Relaxed structures: Hf3TiN4

A uniaxial stress strained Hf3TiN4 along [001]. Positive strain is tensile. Indices refer to the conventional cell of the ordered crystal (Pmm2). On the hexagonal axes of the simpler crystal in which Ti and Hf aren't told apart, [001] is of the type <10-10>. The atoms and the rest of the lattice relaxed, so that the only stress is the imposed one.

Hf3TiN4 (Pmm2), relaxed in r2SCAN (VASP):
{"group": "Pmm2", "cell": {"a": 3.093, "b": 5.351, "c": 5.349}, "sites": [["Hf", "1a", 0, 0, 0.6672], ["Hf", "1b", 0, 0.5, 0.332], ["Hf", "1d", 0.5, 0.5, 0.8356], ["N", "2g", 0, 0.2463, 0.0028], ["N", "2h", 0.5, 0.2476, 0.4973], ["Ti", "1c", 0.5, 0, 0.165]]}

Hf3TiN4 (Pmm2), -0.75% uniaxial strain along [001], relaxed in r2SCAN (VASP):
{"group": "Pmm2", "cell": {"a": 3.1, "b": 5.358, "c": 5.308}, "sites": [["Hf", "1a", 0, 0, 0.6675], ["Hf", "1b", 0, 0.5, 0.3319], ["Hf", "1d", 0.5, 0.5, 0.8352], ["N", "2g", 0, 0.2463, 0.0028], ["N", "2h", 0.5, 0.2474, 0.4971], ["Ti", "1c", 0.5, 0, 0.1657]]}

Hf3TiN4 (Pmm2), -0.75% uniaxial strain along [001], relaxed in PBE (VASP):
{"group": "Pmm2", "cell": {"a": 3.115, "b": 5.379, "c": 5.333}, "sites": [["Hf", "1a", 0, 0, 0.6672], ["Hf", "1b", 0, 0.5, 0.3317], ["Hf", "1d", 0.5, 0.5, 0.8354], ["N", "2g", 0, 0.2456, 0.003], ["N", "2h", 0.5, 0.2472, 0.4968], ["Ti", "1c", 0.5, 0, 0.166]]}

Hf3TiN4 (Pmm2), -1.5% uniaxial strain along [001], relaxed in r2SCAN (VASP):
{"group": "Pmm2", "cell": {"a": 3.106, "b": 5.364, "c": 5.268}, "sites": [["Hf", "1a", 0, 0, 0.6676], ["Hf", "1b", 0, 0.5, 0.3318], ["Hf", "1d", 0.5, 0.5, 0.8349], ["N", "2g", 0, 0.2462, 0.0028], ["N", "2h", 0.5, 0.2473, 0.4969], ["Ti", "1c", 0.5, 0, 0.1662]]}

Hf3TiN4 (Pmm2), -1.5% uniaxial strain along [001], relaxed in PBE (VASP):
{"group": "Pmm2", "cell": {"a": 3.121, "b": 5.386, "c": 5.293}, "sites": [["Hf", "1a", 0, 0, 0.6674], ["Hf", "1b", 0, 0.5, 0.3317], ["Hf", "1d", 0.5, 0.5, 0.8352], ["N", "2g", 0, 0.2456, 0.003], ["N", "2h", 0.5, 0.2471, 0.4966], ["Ti", "1c", 0.5, 0, 0.1665]]}

Hf3TiN4 (Pmm2), -2.25% uniaxial strain along [001], relaxed in r2SCAN (VASP):
{"group": "Pmm2", "cell": {"a": 3.113, "b": 5.371, "c": 5.228}, "sites": [["Hf", "1a", 0, 0, 0.6677], ["Hf", "1b", 0, 0.5, 0.3318], ["Hf", "1d", 0.5, 0.5, 0.8348], ["N", "2g", 0, 0.2462, 0.0028], ["N", "2h", 0.5, 0.2472, 0.4967], ["Ti", "1c", 0.5, 0, 0.1666]]}

Hf3TiN4 (Pmm2), -2.25% uniaxial strain along [001], relaxed in PBE (VASP):
{"group": "Pmm2", "cell": {"a": 3.128, "b": 5.393, "c": 5.253}, "sites": [["Hf", "1a", 0, 0, 0.6674], ["Hf", "1b", 0, 0.5, 0.3317], ["Hf", "1d", 0.5, 0.5, 0.8351], ["N", "2g", 0, 0.2456, 0.003], ["N", "2h", 0.5, 0.247, 0.4965], ["Ti", "1c", 0.5, 0, 0.1669]]}

Hf3TiN4 (Pmm2), -2.25% uniaxial strain along [001], other dimensions held, relaxed in r2SCAN (VASP):
{"group": "Pmm2", "cell": {"a": 3.093, "b": 5.352, "c": 5.228}, "sites": [["Hf", "1a", 0, 0, 0.6674], ["Hf", "1b", 0, 0.5, 0.3321], ["Hf", "1d", 0.5, 0.5, 0.8351], ["N", "2g", 0, 0.246, 0.003], ["N", "2h", 0.5, 0.2472, 0.4966], ["Ti", "1c", 0.5, 0, 0.1662]]}

Hf3TiN4 (Pmm2), -2.25% uniaxial strain along [001], other dimensions held, relaxed in PBE (VASP):
{"group": "Pmm2", "cell": {"a": 3.109, "b": 5.373, "c": 5.253}, "sites": [["Hf", "1a", 0, 0, 0.6672], ["Hf", "1b", 0, 0.5, 0.3319], ["Hf", "1d", 0.5, 0.5, 0.8353], ["N", "2g", 0, 0.2453, 0.0032], ["N", "2h", 0.5, 0.247, 0.4963], ["Ti", "1c", 0.5, 0, 0.1664]]}
